Relaxed structures: FePt2Zn

Films of FePt2Zn with (110) faces were cut to different thicknesses. Each has the bulk's composition, and bare surfaces. The in-plane lattice was held at the bulk's, and all atoms relaxed.

The (110) surface of FePt2Zn (P4/mmm), 3.9 Å film, spin-polarized, relaxed in PBEsol:
8
Lattice="7.165 0 0 0 3.9111 0 0 0 14.9556" pbc="T T F"
Zn 3.583 1.956 6.337
Pt 1.844 0 6.552
Pt 5.321 0 6.552
Fe 0 1.956 6.658
Fe 0 0 8.297
Pt 1.844 1.956 8.404
Pt 5.321 1.956 8.404
Zn 3.583 0 8.619

The (110) surface of FePt2Zn (P4/mmm), 3.9 Å film, spin-polarized, relaxed in r2SCAN:
8
Lattice="7.1596 0 0 0 3.9611 0 0 0 14.9556" pbc="T T F"
Zn 3.58 1.981 6.306
Pt 1.852 0 6.551
Pt 5.307 0 6.551
Fe 0 1.981 6.612
Fe 0 0 8.344
Pt 1.852 1.981 8.404
Pt 5.307 1.981 8.404
Zn 3.58 0 8.65

The (110) surface of FePt2Zn (P4/mmm), 5.9 Å film, spin-polarized, relaxed in PBEsol:
12
Lattice="7.165 0 0 0 3.9111 0 0 0 16.9111" pbc="T T F"
Zn 3.583 1.956 6.298
Pt 1.792 0 6.557
Pt 5.373 0 6.557
Fe 0 1.956 6.642
Fe 0 0 8.456
Zn 3.583 0 8.456
Pt 1.822 1.956 8.456
Pt 5.343 1.956 8.456
Fe 0 1.956 10.269
Pt 1.792 0 10.354
Pt 5.373 0 10.354
Zn 3.583 1.956 10.613

The (110) surface of FePt2Zn (P4/mmm), 5.9 Å film, spin-polarized, relaxed in r2SCAN:
12
Lattice="7.1596 0 0 0 3.9611 0 0 0 16.9111" pbc="T T F"
Zn 3.58 1.981 6.256
Pt 1.822 0 6.546
Pt 5.338 0 6.546
Fe 0 1.981 6.619
Fe 0 0 8.456
Zn 3.58 0 8.456
Pt 1.833 1.981 8.456
Pt 5.327 1.981 8.456
Fe 0 1.981 10.292
Pt 1.822 0 10.365
Pt 5.338 0 10.365
Zn 3.58 1.981 10.655

The (110) surface of FePt2Zn (P4/mmm), 7.8 Å film, spin-polarized, relaxed in PBEsol:
16
Lattice="7.165 0 0 0 3.9111 0 0 0 18.8667" pbc="T T F"
Zn 3.583 1.956 6.293
Pt 1.786 0 6.553
Pt 5.379 0 6.553
Fe 0 1.956 6.674
Zn 3.583 0 8.407
Fe 0 0 8.455
Pt 1.808 1.956 8.465
Pt 5.357 1.956 8.465
Pt 1.808 0 10.402
Pt 5.357 0 10.402
Fe 0 1.956 10.412
Zn 3.583 1.956 10.46
Fe 0 0 12.193
Pt 1.786 1.956 12.314
Pt 5.379 1.956 12.314
Zn 3.583 0 12.573

The (110) surface of FePt2Zn (P4/mmm), 7.8 Å film, spin-polarized, relaxed in r2SCAN:
16
Lattice="7.1596 0 0 0 3.9611 0 0 0 18.8667" pbc="T T F"
Zn 3.58 1.981 6.257
Pt 1.812 0 6.529
Pt 5.347 0 6.529
Fe 0 1.981 6.637
Fe 0 0 8.45
Zn 3.58 0 8.407
Pt 1.826 1.981 8.454
Pt 5.333 1.981 8.454
Pt 1.826 0 10.413
Pt 5.333 0 10.413
Fe 0 1.981 10.417
Zn 3.58 1.981 10.46
Fe 0 0 12.229
Pt 1.812 1.981 12.338
Pt 5.347 1.981 12.338
Zn 3.58 0 12.61

The (110) surface of FePt2Zn (P4/mmm), 9.8 Å film, spin-polarized, relaxed in PBEsol:
20
Lattice="7.165 0 0 0 3.9111 0 0 0 20.8222" pbc="T T F"
Zn 3.583 1.956 6.305
Pt 1.807 0 6.56
Pt 5.358 0 6.56
Fe 0 1.956 6.657
Fe 0 0 8.42
Zn 3.583 0 8.439
Pt 1.791 1.956 8.465
Pt 5.374 1.956 8.465
Pt 1.762 0 10.411
Pt 5.403 0 10.411
Fe 0 1.956 10.411
Zn 3.583 1.956 10.411
Fe 0 0 12.402
Zn 3.583 0 12.383
Pt 1.791 1.956 12.358
Pt 5.374 1.956 12.358
Fe 0 1.956 14.165
Pt 1.807 0 14.262
Pt 5.358 0 14.262
Zn 3.583 1.956 14.517

The (110) surface of FePt2Zn (P4/mmm), 9.8 Å film, spin-polarized, relaxed in r2SCAN:
20
Lattice="7.1596 0 0 0 3.9611 0 0 0 20.8222" pbc="T T F"
Zn 3.58 1.981 6.243
Pt 1.831 0 6.519
Pt 5.329 0 6.519
Fe 0 1.981 6.602
Fe 0 0 8.393
Zn 3.58 0 8.42
Pt 1.81 1.981 8.441
Pt 5.349 1.981 8.441
Pt 1.775 0 10.411
Pt 5.385 0 10.411
Fe 0 1.981 10.411
Zn 3.58 1.981 10.411
Fe 0 0 12.429
Zn 3.58 0 12.403
Pt 1.81 1.981 12.381
Pt 5.349 1.981 12.381
Fe 0 1.981 14.22
Pt 1.831 0 14.303
Pt 5.329 0 14.303
Zn 3.58 1.981 14.579
